Computed properties of HfZrSn2S6O2 (Cm)

HfZrSn2S6O2 was modelled from HfTiO4 (P-421m; itself made from TiO2 by substitution) by replacing Ti by Sn, then replacing 75% of the O by S in an ordered pattern, then replacing 50% of the Hf by Zr in an ordered pattern.

How was it computed?
The geometry is from r2SCAN (VASP, 520 eV cutoff) under symmetry constraints. Single-point runs followed with the hybrid HSE06@PBE (GPAW).

Computing times, on virtual CPUs of a shared server
Method | k-points | One run
r2SCAN (VASP) | 4×4×4 | not given
r2SCAN (GPAW) | 4×4×4 | 8.2 min on 8 CPUs
rSCAN (VASP) | 4×4×4 | not given
HSE06@PBE (GPAW) | 3×3×2 | 4.8 min on 4 CPUs
One run is the wall time to compute the 12-atom cell from scratch, at fixed geometry with those k-points, plus any analysis of its bands, orbitals and charges, which differs between methods.

The HSE06@PBE k-mesh misses a band edge, which was reached by a step of 0.26 eV along the r2SCAN bands. The formation energy's elemental references include the S8 molecule.

Where are the atoms?
The crystal is monoclinic (Cm). Its primitive cell in extended XYZ format, in Å:
12
Lattice="-4.2374 -0.3379 4.0797 4.2374 -0.3379 4.0797 0 7.3205 0.0356" pbc="T T T"
S -0.466 0.742 2.013
S -2.119 6.022 4.56
S 0.466 0.404 6.093
S -0.457 4.425 1.994
S 2.119 2.445 3.656
S 0.457 4.087 6.073
O 2.119 5.968 3.529
O -2.119 2.797 4.547
Sn 2.119 5.914 5.612
Sn 2.119 0.415 2.388
Zr -2.119 2.597 2.637
Hf -2.119 4.054 6.069

What does the calculation predict?
Property | Method and value
Band gap (eV) | r2SCAN gives 0.61, HSE06@PBE gives 1.30
Formation energy (eV/atom) | r2SCAN gives −1.401
Volume per atom (Å³) | r2SCAN gives 21.10
Harmonic-mean electron mass (m_e) | r2SCAN gives 0.463

In r2SCAN the gap is indirect; the valence edge is mainly S p; the conduction edge is mainly Zr d and Sn s. Local-orbital PBE in the program SIESTA disagrees on the band gap, giving 0.19 eV. PBE in the program VASP disagrees on the band gap, giving 0.26 eV.

What is known of its stability?
At 0 K, the machine-learned potential MACE-MPA-0+D3(BJ) finds it unstable, with imaginary vibration at the zone centre (down to 37i cm⁻¹).